Relaxed structures: NiAs2O6

Biaxial strain was applied to NiAs2O6 in the (0001) plane. Positive strain is tensile. Indices refer to the conventional cell of the ordered crystal (P-31m). The atoms and the rest of the lattice relaxed, so that the only stress is the imposed one.

NiAs2O6 (P-31m), -1% biaxial strain in the (0001) plane, spin-polarized, relaxed in PBE (GPAW):
{"group": "P-31m", "cell": {"a": 4.806, "c": 4.514}, "sites": [["As", "2d", "1/3", "2/3", 0.5], ["Ni", "1a", 0, 0, 0], ["O", "6k", 0, 0.36, 0.2705]]}

NiAs2O6 (P-31m), +1% biaxial strain in the (0001) plane, spin-polarized, relaxed in PBE (GPAW):
{"group": "P-31m", "cell": {"a": 4.904, "c": 4.455}, "sites": [["As", "2d", "1/3", "2/3", 0.5], ["Ni", "1a", 0, 0, 0], ["O", "6k", 0, 0.3615, 0.27]]}

NiAs2O6 (P-31m), +2% biaxial strain in the (0001) plane, spin-polarized, relaxed in PBE (GPAW):
{"group": "P-31m", "cell": {"a": 4.952, "c": 4.428}, "sites": [["As", "2d", "1/3", "2/3", 0.5], ["Ni", "1a", 0, 0, 0], ["O", "6k", 0, 0.3621, 0.2698]]}

NiAs2O6 (P-31m), +2% biaxial strain in the (0001) plane, other dimensions held, spin-polarized, relaxed in PBE (GPAW):
{"group": "P-31m", "cell": {"a": 4.952, "c": 4.484}, "sites": [["As", "2d", "1/3", "2/3", 0.5], ["Ni", "1a", 0, 0, 0], ["O", "6k", 0, 0.3626, 0.2716]]}
